Computed properties of TiSiTe2 (Pmm2)

This crystal was built from TiSiS2 (Pmm2; itself made from TiO by substitution) by replacing S by Te.

VASP relaxed the cell in rev-vdW-DF2, with PBE PAW potentials (Si, Ti_sv, Te), a 450 eV cutoff, Gaussian smearing of 0.1 eV. That geometry also served for r2SCAN (GPAW).

Computing times, on virtual CPUs of a shared server
Method | k-points | One run
rev-vdW-DF2 (VASP) | 10×10×6 | not given
r2SCAN (GPAW) | 10×10×6 | 3.6 min on 4 CPUs
One run is the wall time to compute the 4-atom cell from scratch, at fixed geometry with those k-points, plus any analysis of its bands, orbitals and charges, which differs between methods.

The density of states is a broadened average over interpolated bands, and can be 20% or more from the value at the Fermi level itself. The Fermi velocity is from interpolated bands, which at times puts it 10 to 20% too low.

data_TiSiTe2
_symmetry_space_group_name_H-M 'Pmm2'
_symmetry_Int_Tables_number 25
_cell_length_a 3.735
_cell_length_b 3.76
_cell_length_c 7.112
_cell_angle_alpha 90
_cell_angle_beta 90
_cell_angle_gamma 90
loop_
_atom_site_label
_atom_site_fract_x
_atom_site_fract_y
_atom_site_fract_z
Si1 0.5 0 0.5163
Te1 0.5 0.5 0.9439
Te2 0 0.5 0.4339
Ti1 0 0 0.7726

At 0 K, rev-vdW-DF2 finds it unstable, with imaginary vibration at the zone centre (down to 47i cm⁻¹).

Property | rev-vdW-DF2 | r2SCAN
Formation energy (eV/atom) | −0.195 | n/a
Volume per atom (Å³) | 24.97 | n/a
Density of states at E_F (states/eV per atom) | 0.50 | 0.39
Highest phonon at Γ (cm⁻¹) | 264 | n/a
Mean Fermi velocity (10⁵ m/s) | 2.2 | 2.3

It has no band gap in rev-vdW-DF2, and the states at the Fermi level are mainly Ti d.